Relaxed structures: CuAsTe

In CuAsTe, every Te atom was replaced by S or Se. Each began in the structure of CuAsTe, and the atoms and the lattice relaxed within its symmetry.

CuAsTe (Pnma), relaxed in r2SCAN (our DFT code):
{"group": "Pnma", "cell": {"a": 12.342, "b": 4.187, "c": 5.74}, "sites": [["As", "4c", 0.0171, 0.25, 0.3747], ["Cu", "4c", 0.1634, 0.25, 0.1133], ["Te", "4c", 0.1651, 0.75, 0.8637]]}

CuAsTe (Pnma), relaxed in PBEsol (our DFT code):
{"group": "Pnma", "cell": {"a": 12.249, "b": 4.166, "c": 5.681}, "sites": [["As", "4c", 0.0182, 0.25, 0.3752], ["Cu", "4c", 0.164, 0.25, 0.1117], ["Te", "4c", 0.1659, 0.75, 0.8648]]}

CuAsTe (Pnma), relaxed in BEEF-vdW (VASP):
{"group": "Pnma", "cell": {"a": 12.538, "b": 4.279, "c": 5.874}, "sites": [["As", "4c", 0.0174, 0.25, 0.3755], ["Cu", "4c", 0.1641, 0.25, 0.1084], ["Te", "4c", 0.164, 0.75, 0.8613]]}

CuAsTe (Pnma), relaxed in r2SCAN+rVV10 (our DFT code):
{"group": "Pnma", "cell": {"a": 12.286, "b": 4.17, "c": 5.702}, "sites": [["As", "4c", 0.0176, 0.25, 0.375], ["Cu", "4c", 0.1636, 0.25, 0.1128], ["Te", "4c", 0.1652, 0.75, 0.8638]]}

CuAsTe (Pnma), relaxed in HSE06 (our DFT code):
{"group": "Pnma", "cell": {"a": 12.391, "b": 4.164, "c": 5.816}, "sites": [["As", "4c", 0.0164, 0.25, 0.3751], ["Cu", "4c", 0.1631, 0.25, 0.108], ["Te", "4c", 0.1635, 0.75, 0.8543]]}

CuAsTe (Pnma), relaxed in LDA (SIESTA):
{"group": "Pnma", "cell": {"a": 12.185, "b": 4.168, "c": 5.655}, "sites": [["As", "4c", 0.0185, 0.25, 0.3745], ["Cu", "4c", 0.1645, 0.25, 0.1124], ["Te", "4c", 0.1666, 0.75, 0.8692]]}

CuAsSe (Pnma), relaxed in PBEsol (our DFT code):
{"group": "Pnma", "cell": {"a": 11.622, "b": 3.94, "c": 5.501}, "sites": [["As", "4c", 0.0174, 0.25, 0.3614], ["Cu", "4c", 0.1698, 0.25, 0.0839], ["Se", "4c", 0.1675, 0.75, 0.8456]]}

CuAsSe (Pnma), relaxed in BEEF-vdW (VASP):
{"group": "Pnma", "cell": {"a": 11.9, "b": 4.048, "c": 5.696}, "sites": [["As", "4c", 0.0163, 0.25, 0.3623], ["Cu", "4c", 0.1697, 0.25, 0.0814], ["Se", "4c", 0.1655, 0.75, 0.8419]]}

CuAsSe (Pnma), relaxed in r2SCAN+rVV10 (our DFT code):
{"group": "Pnma", "cell": {"a": 11.684, "b": 3.918, "c": 5.535}, "sites": [["As", "4c", 0.0163, 0.25, 0.3602], ["Cu", "4c", 0.1685, 0.25, 0.0862], ["Se", "4c", 0.1671, 0.75, 0.8419]]}

CuAsSe (Pnma), relaxed in HSE06 (our DFT code):
{"group": "Pnma", "cell": {"a": 11.805, "b": 3.911, "c": 5.654}, "sites": [["As", "4c", 0.0144, 0.25, 0.3608], ["Cu", "4c", 0.1676, 0.25, 0.0822], ["Se", "4c", 0.1654, 0.75, 0.8322]]}

CuAsSe (Pnma), relaxed in LDA (SIESTA):
{"group": "Pnma", "cell": {"a": 11.597, "b": 3.935, "c": 5.488}, "sites": [["As", "4c", 0.0182, 0.25, 0.3606], ["Cu", "4c", 0.1705, 0.25, 0.0843], ["Se", "4c", 0.1685, 0.75, 0.8492]]}

CuAsSe (Pnma), held on the lattice of CuAsTe, relaxed in r2SCAN (our DFT code):
{"group": "Pnma", "cell": {"a": 12.341, "b": 4.188, "c": 5.741}, "sites": [["As", "4c", 0.0121, 0.25, 0.3598], ["Cu", "4c", 0.1666, 0.25, 0.0868], ["Se", "4c", 0.1647, 0.75, 0.8435]]}

CuAsSe (Pnma), held on the lattice of CuAsTe, relaxed in PBEsol (our DFT code):
{"group": "Pnma", "cell": {"a": 12.249, "b": 4.166, "c": 5.681}, "sites": [["As", "4c", 0.0129, 0.25, 0.3594], ["Cu", "4c", 0.1686, 0.25, 0.0883], ["Se", "4c", 0.1664, 0.75, 0.8491]]}

CuAsSe (Pnma), held on the lattice of CuAsTe, relaxed in HSE06 (our DFT code):
{"group": "Pnma", "cell": {"a": 12.392, "b": 4.163, "c": 5.817}, "sites": [["As", "4c", 0.0113, 0.25, 0.3619], ["Cu", "4c", 0.1664, 0.25, 0.0717], ["Se", "4c", 0.1626, 0.75, 0.8289]]}
